Crystal record: Sn6Ge3PbSi2 (C2)

Sn6Ge3PbSi2 was modelled from Sn2GeSi (P-4m2; itself made from Si by substitution) by replacing 33.3% of the Si by Pb in an ordered pattern.

Method
Structure relaxed by PBE in our DFT code. Also run on that structure: r2SCAN (VASP). Relaxed separately: the machine-learned potential PET-OMat-S.

Computing times, on virtual CPUs of a shared Intel Xeon (Granite Rapids) server
Method | k-points | One run
PBE (our DFT code) | 5×5×4 | 5.6 min on 1 CPU
r2SCAN (VASP) | 5×5×4 | not given
PET-OMat-S | n/a | under 1 s on 1 CPU
One run is the wall time to compute the 12-atom cell from scratch, at fixed geometry with those k-points, plus any analysis of its bands, orbitals and charges, which differs between methods.

The density of states is a broadened average over interpolated bands, and can be 20% or more from the value at the Fermi level itself.

Structure
The crystal is monoclinic (C2). Its primitive cell in POSCAR format:
Sn6Ge3PbSi2
1.0
4.4401 -4.4401 0
-4.4361 0.004 -6.2559
4.4372 4.4372 -6.2595
Pb Si Ge Sn
1 2 3 6
Direct
0.8305 0.6667 0.8333
0.1656 0.3288 0.1743
0.5035 0.0045 0.4924
0.8342 0.6667 0.3333
0.1662 0.3329 0.6607
0.4999 0.0004 0.006
0.3825 0.3128 0.9262
0.7587 0.0059 0.2528
0.1053 0.674 0.568
0.0979 0.6593 0.0986
0.4195 0.3275 0.4138
0.7363 0.0205 0.7404

Properties
Property | Method and value
Formation energy (eV/atom) | PBE gives 0.110, PET-OMat-S gives 0.115
Volume per atom (Å³) | PBE gives 30.81, PET-OMat-S gives 30.81
Bulk modulus (GPa) | PET-OMat-S gives 42
Density of states within 0.4 eV of E_F (states/eV per atom) | PBE gives 0.10, r2SCAN gives 0.06

It has no band gap in PBE.

Stability
At 0 K, PET-OMat-S finds no imaginary vibration in a supercell of 24 atoms. In PBE it is unstable against its elements.